Computed properties of SnReS4 (Cm)

SnReS4 was built from SnMoS4 (Cm; itself made from MoS2 by substitution) by replacing Mo by Re.

Method
The geometry is from r2SCAN+rVV10 (our DFT code, 500 eV cutoff) under symmetry constraints. Single-point runs followed with RPA@r2SCAN (VASP). Values from rVV10 (our DFT code) and SCAN+rVV10 (VASP) follow a separate relaxation.

Computing times, on virtual CPUs of a shared AMD EPYC server
Method | k-points | One run
r2SCAN+rVV10 (our DFT code) | 11×6×11 | 2.1 min on 1 CPU
rVV10 (our DFT code) | 11×6×11 | 89 s on 1 CPU
r2SCAN+rVV10+SOC (our DFT code) | 11×6×11 | 2.5 min on 2 CPUs
SCAN+rVV10 (VASP) | 11×6×11 | not given
HSE06 (our DFT code) | 9×5×9 | 70 s on 6 CPUs
RPA@r2SCAN (VASP) | n/a | not given
One run is the wall time to compute the 6-atom cell from scratch, at fixed geometry with those k-points, plus any analysis of its bands, orbitals and charges, which differs between methods. The RPA's time for a cell covers about twenty starts of its program, on the primitive cell and several k-meshes, which count as one run.

The formation energy's elemental references include the S8 molecule. The RPA's numerical error is about 5 meV per atom in a crystal with a clear gap and 15 in one without, or at times three times that, so it doesn't resolve smaller differences. SCAN+rVV10 is the meta-GGA SCAN with nonlocal correlation for dispersion forces. The density of states is a broadened average over interpolated bands, and can be 20% or more from the value at the Fermi level itself.

Properties
Formation energy (eV/atom): r2SCAN+rVV10 gives −0.352, rVV10 gives −0.316, RPA@r2SCAN gives −0.334, SCAN+rVV10 gives −0.257
Volume per atom (Å³): r2SCAN+rVV10 gives 20.35, rVV10 gives 21.13, SCAN+rVV10 gives 20.32
Bulk modulus (GPa): rVV10 gives 41
Density of states at E_F (states/eV per atom): r2SCAN+rVV10 gives 0.16, rVV10 gives 0.22, SCAN+rVV10 gives 0.16
Shear modulus (GPa): rVV10 gives 21
Highest phonon at Γ (cm⁻¹): r2SCAN+rVV10 gives 406, rVV10 gives 377

It has no band gap in r2SCAN+rVV10, and the states at the Fermi level are mainly Re d and S p. It has none in HSE06 either.

Stability
At 0 K, r2SCAN+rVV10 finds no imaginary vibration at the zone centre.

Structure
The crystal is monoclinic (Cm). Its primitive cell in POSCAR format:
SnReS4
1.0
0 3.2907 0
-0.9416 0 6.1275
6.099 -1.6454 -0.2738
S Re Sn
4 1 1
Direct
0.876 0.314 0.752
0.1226 0.4046 0.2452
0.3708 0.7524 0.7417
0.6315 0.8523 0.263
0.5004 0.5094 0.0007
0.0007 0.0014 0.0013